Relaxed structures: GeSi3O8

A uniaxial stress strained GeSi3O8 along [001]. Positive strain is tensile. Indices refer to the conventional cell of the ordered crystal (Pmmm). On the tetragonal axes of the simpler crystal in which Si and Ge aren't told apart, [001] is of the type <110>. The atoms and the rest of the lattice relaxed, so that the only stress is the imposed one.

GeSi3O8 (Pmmm), -0.5% uniaxial strain along [001], relaxed in PBEsol (VASP):
{"group": "Pmmm", "cell": {"a": 2.738, "b": 6.001, "c": 6.002}, "sites": [["Ge", "1d", 0.5, 0, 0.5], ["O", "2m", 0, 0.3069, 0], ["O", "2n", 0, 0.2046, 0.5], ["O", "2s", 0.5, 0, 0.1866], ["O", "2t", 0.5, 0.5, 0.306], ["Si", "1a", 0, 0, 0], ["Si", "1f", 0.5, 0.5, 0], ["Si", "1g", 0, 0.5, 0.5]]}

GeSi3O8 (Pmmm), -1% uniaxial strain along [001], relaxed in PBEsol (VASP):
{"group": "Pmmm", "cell": {"a": 2.742, "b": 5.972, "c": 5.998}, "sites": [["Ge", "1f", 0.5, 0.5, 0], ["O", "2o", 0.5, 0.1868, 0], ["O", "2p", 0.5, 0.3057, 0.5], ["O", "2q", 0, 0, 0.3067], ["O", "2r", 0, 0.5, 0.2048], ["Si", "1a", 0, 0, 0], ["Si", "1d", 0.5, 0, 0.5], ["Si", "1g", 0, 0.5, 0.5]]}

GeSi3O8 (Pmmm), -1.5% uniaxial strain along [001], relaxed in PBEsol (VASP):
{"group": "Pmmm", "cell": {"a": 2.746, "b": 5.942, "c": 5.996}, "sites": [["Ge", "1f", 0.5, 0.5, 0], ["O", "2o", 0.5, 0.187, 0], ["O", "2p", 0.5, 0.3054, 0.5], ["O", "2q", 0, 0, 0.3064], ["O", "2r", 0, 0.5, 0.2049], ["Si", "1a", 0, 0, 0], ["Si", "1d", 0.5, 0, 0.5], ["Si", "1g", 0, 0.5, 0.5]]}

GeSi3O8 (Pmmm), -1.5% uniaxial strain along [001], other dimensions held, relaxed in PBEsol (VASP):
{"group": "Pmmm", "cell": {"a": 2.734, "b": 5.942, "c": 6.004}, "sites": [["Ge", "1f", 0.5, 0.5, 0], ["O", "2o", 0.5, 0.187, 0], ["O", "2p", 0.5, 0.3054, 0.5], ["O", "2q", 0, 0, 0.3065], ["O", "2r", 0, 0.5, 0.205], ["Si", "1a", 0, 0, 0], ["Si", "1d", 0.5, 0, 0.5], ["Si", "1g", 0, 0.5, 0.5]]}
